Relaxed structures: Sn4As3S

One point defect at a time was put into Sn4As3S: As vacancy (site 1 of 2); Sn-on-As antisite (site 1 of 2). The perfect cell has 32 atoms. Its lattice was held, and the atoms relaxed.

A neutral As vacancy (site 1 of 2) in Sn4As3S (Cmmm), 32-atom cell, relaxed in r2SCAN:
{"group": "Cmm2", "cell": {"a": 8.146, "b": 16.195, "c": 11.553}, "sites": [["As", "2a", 0, 0, 0.7694], ["As", "4e", 0, 0.2511, 0.268], ["As", "8f", 0.2436, 0.3783, 0.0207], ["As", "8f", 0.2493, 0.1258, 0.5189], ["S", "2a", 0, 0, 0.2747], ["S", "2b", 0, 0.5, 0.2862], ["S", "4e", 0, 0.2328, 0.7736], ["Sn", "2a", 0, 0, 0.012], ["Sn", "2a", 0, 0, 0.5112], ["Sn", "2b", 0, 0.5, 0.5079], ["Sn", "2b", 0, 0.5, 0.9434], ["Sn", "4e", 0, 0.2448, 0.0152], ["Sn", "4e", 0, 0.2499, 0.5052], ["Sn", "8f", 0.2435, 0.122, 0.7659], ["Sn", "8f", 0.2499, 0.1267, 0.2649]]}

A neutral As vacancy (site 1 of 2) in Sn4As3S (Cmmm), 32-atom cell, relaxed in PBEsol:
{"group": "Cmm2", "cell": {"a": 8.093, "b": 16.062, "c": 11.466}, "sites": [["As", "2a", 0, 0, 0.7685], ["As", "4e", 0, 0.2511, 0.2674], ["As", "8f", 0.2422, 0.378, 0.0191], ["As", "8f", 0.2499, 0.1257, 0.5183], ["S", "2a", 0, 0, 0.2704], ["S", "2b", 0, 0.5, 0.2857], ["S", "4e", 0, 0.2361, 0.77], ["Sn", "2a", 0, 0, 0.0156], ["Sn", "2a", 0, 0, 0.5172], ["Sn", "2b", 0, 0.5, 0.5112], ["Sn", "2b", 0, 0.5, 0.9383], ["Sn", "4e", 0, 0.2445, 0.0154], ["Sn", "4e", 0, 0.2497, 0.5093], ["Sn", "8f", 0.2483, 0.1226, 0.7667], ["Sn", "8f", 0.2498, 0.3742, 0.2658]]}

A neutral Sn-on-As antisite (site 1 of 2) in Sn4As3S (Cmmm), 32-atom cell, relaxed in r2SCAN:
{"group": "Cmmm", "cell": {"a": 8.146, "b": 16.195, "c": 11.553}, "sites": [["As", "2c", 0, 0.5, 0.5], ["As", "4i", 0, 0.2482, 0], ["As", "16r", 0.2479, 0.3744, 0.2498], ["S", "2a", 0, 0, 0], ["S", "2b", 0, 0.5, 0], ["S", "4j", 0, 0.2555, 0.5], ["Sn", "2d", 0, 0, 0.5], ["Sn", "4k", 0, 0, 0.2445], ["Sn", "4l", 0, 0.5, 0.2505], ["Sn", "8n", 0, 0.2496, 0.2429], ["Sn", "8p", 0.2454, 0.3727, 0], ["Sn", "8q", 0.2397, 0.3734, 0.5]]}

A neutral Sn-on-As antisite (site 1 of 2) in Sn4As3S (Cmmm), 32-atom cell, relaxed in PBEsol:
{"group": "Cmmm", "cell": {"a": 8.093, "b": 16.062, "c": 11.466}, "sites": [["As", "2c", 0, 0.5, 0.5], ["As", "4i", 0, 0.2478, 0], ["As", "16r", 0.248, 0.3745, 0.2501], ["S", "2a", 0, 0, 0], ["S", "2b", 0, 0.5, 0], ["S", "4j", 0, 0.2529, 0.5], ["Sn", "2d", 0, 0, 0.5], ["Sn", "4k", 0, 0, 0.2425], ["Sn", "4l", 0, 0.5, 0.2506], ["Sn", "8n", 0, 0.2494, 0.2445], ["Sn", "8p", 0.2452, 0.3733, 0], ["Sn", "8q", 0.2407, 0.3724, 0.5]]}
